Relaxed structures: Si4C3Ge

A uniaxial stress strained Si4C3Ge along [001]. Positive strain is tensile. Indices refer to the conventional cell of the ordered crystal (Amm2). The atoms and the rest of the lattice relaxed, so that the only stress is the imposed one.

Si4C3Ge (Amm2), relaxed in PBEsol (GPAW):
{"group": "Amm2", "cell": {"a": 3.157, "b": 6.701, "c": 9.505}, "sites": [["C", "2b", 0.5, 0, 0.9995], ["C", "4d", 0, 0.2499, 0.75], ["Ge", "2b", 0.5, 0, 0.4895], ["Si", "2a", 0, 0, 0.1252], ["Si", "2a", 0, 0, 0.6607], ["Si", "4e", 0.5, 0.2189, 0.8626]]}

Si4C3Ge (Amm2), relaxed in LDA (our DFT code):
{"group": "Amm2", "cell": {"a": 3.144, "b": 6.63, "c": 9.4}, "sites": [["C", "2b", 0.5, 0, 0.9991], ["C", "4d", 0, 0.2493, 0.7503], ["Ge", "2b", 0.5, 0, 0.4906], ["Si", "2a", 0, 0, 0.125], ["Si", "2a", 0, 0, 0.6592], ["Si", "4e", 0.5, 0.2203, 0.8628]]}

Si4C3Ge (Amm2), -2% uniaxial strain along [001], relaxed in r2SCAN (our DFT code):
{"group": "Amm2", "cell": {"a": 3.223, "b": 6.703, "c": 9.251}, "sites": [["C", "2b", 0.5, 0, 0.9989], ["C", "4d", 0, 0.2474, 0.751], ["Ge", "2b", 0.5, 0, 0.492], ["Si", "2a", 0, 0, 0.1247], ["Si", "2a", 0, 0, 0.6559], ["Si", "4e", 0.5, 0.2225, 0.8632]]}

Si4C3Ge (Amm2), -2% uniaxial strain along [001], relaxed in PBEsol (GPAW):
{"group": "Amm2", "cell": {"a": 3.175, "b": 6.753, "c": 9.316}, "sites": [["C", "2b", 0.5, 0, 0.0002], ["C", "4d", 0, 0.2487, 0.7501], ["Ge", "2b", 0.5, 0, 0.4878], ["Si", "2a", 0, 0, 0.1264], ["Si", "2a", 0, 0, 0.6598], ["Si", "4e", 0.5, 0.2183, 0.8628]]}

Si4C3Ge (Amm2), -1% uniaxial strain along [001], relaxed in r2SCAN (our DFT code):
{"group": "Amm2", "cell": {"a": 3.214, "b": 6.683, "c": 9.345}, "sites": [["C", "2b", 0.5, 0, 0.9986], ["C", "4d", 0, 0.2476, 0.751], ["Ge", "2b", 0.5, 0, 0.4927], ["Si", "2a", 0, 0, 0.1242], ["Si", "2a", 0, 0, 0.6561], ["Si", "4e", 0.5, 0.2229, 0.8632]]}

Si4C3Ge (Amm2), -1% uniaxial strain along [001], relaxed in PBEsol (GPAW):
{"group": "Amm2", "cell": {"a": 3.165, "b": 6.726, "c": 9.411}, "sites": [["C", "2b", 0.5, 0, 0.9998], ["C", "4d", 0, 0.2493, 0.75], ["Ge", "2b", 0.5, 0, 0.4887], ["Si", "2a", 0, 0, 0.1258], ["Si", "2a", 0, 0, 0.6603], ["Si", "4e", 0.5, 0.2186, 0.8627]]}

Si4C3Ge (Amm2), +1% uniaxial strain along [001], relaxed in r2SCAN (our DFT code):
{"group": "Amm2", "cell": {"a": 3.2, "b": 6.645, "c": 9.534}, "sites": [["C", "2b", 0.5, 0, 0.9981], ["C", "4d", 0, 0.2479, 0.751], ["Ge", "2b", 0.5, 0, 0.4939], ["Si", "2a", 0, 0, 0.1234], ["Si", "2a", 0, 0, 0.6563], ["Si", "4e", 0.5, 0.2237, 0.8631]]}

Si4C3Ge (Amm2), +1% uniaxial strain along [001], relaxed in PBEsol (GPAW):
{"group": "Amm2", "cell": {"a": 3.146, "b": 6.68, "c": 9.601}, "sites": [["C", "2b", 0.5, 0, 0.9992], ["C", "4d", 0, 0.2497, 0.25], ["Ge", "2b", 0.5, 0, 0.4901], ["Si", "2a", 0, 0, 0.1247], ["Si", "2a", 0, 0, 0.6611], ["Si", "4e", 0.5, 0.2192, 0.8625]]}

Si4C3Ge (Amm2), +2% uniaxial strain along [001], relaxed in r2SCAN (our DFT code):
{"group": "Amm2", "cell": {"a": 3.192, "b": 6.628, "c": 9.628}, "sites": [["C", "2b", 0.5, 0, 0.9979], ["C", "4d", 0, 0.248, 0.751], ["Ge", "2b", 0.5, 0, 0.4943], ["Si", "2a", 0, 0, 0.123], ["Si", "2a", 0, 0, 0.6566], ["Si", "4e", 0.5, 0.2239, 0.8631]]}

Si4C3Ge (Amm2), +2% uniaxial strain along [001], relaxed in PBEsol (GPAW):
{"group": "Amm2", "cell": {"a": 3.137, "b": 6.661, "c": 9.696}, "sites": [["C", "2b", 0.5, 0, 0.9989], ["C", "4d", 0, 0.2495, 0.25], ["Ge", "2b", 0.5, 0, 0.4906], ["Si", "2a", 0, 0, 0.1242], ["Si", "2a", 0, 0, 0.6615], ["Si", "4e", 0.5, 0.2194, 0.8624]]}

Si4C3Ge (Amm2), +2% uniaxial strain along [001], relaxed in LDA (our DFT code):
{"group": "Amm2", "cell": {"a": 3.119, "b": 6.597, "c": 9.589}, "sites": [["C", "2b", 0.5, 0, 0.9987], ["C", "4d", 0, 0.25, 0.7501], ["Ge", "2b", 0.5, 0, 0.4912], ["Si", "2a", 0, 0, 0.1242], ["Si", "2a", 0, 0, 0.6603], ["Si", "4e", 0.5, 0.2204, 0.8626]]}

Si4C3Ge (Amm2), +2% uniaxial strain along [001], other dimensions held, relaxed in r2SCAN (our DFT code):
{"group": "Amm2", "cell": {"a": 3.206, "b": 6.662, "c": 9.628}, "sites": [["C", "2b", 0.5, 0, 0.9978], ["C", "4d", 0, 0.2473, 0.7512], ["Ge", "2b", 0.5, 0, 0.4942], ["Si", "2a", 0, 0, 0.1229], ["Si", "2a", 0, 0, 0.6562], ["Si", "4e", 0.5, 0.224, 0.8632]]}

Si4C3Ge (Amm2), +2% uniaxial strain along [001], other dimensions held, relaxed in PBEsol (GPAW):
{"group": "Amm2", "cell": {"a": 3.155, "b": 6.701, "c": 9.696}, "sites": [["C", "2b", 0.5, 0, 0.9989], ["C", "4d", 0, 0.2496, 0.7502], ["Ge", "2b", 0.5, 0, 0.4905], ["Si", "2a", 0, 0, 0.1242], ["Si", "2a", 0, 0, 0.6611], ["Si", "4e", 0.5, 0.2195, 0.8625]]}
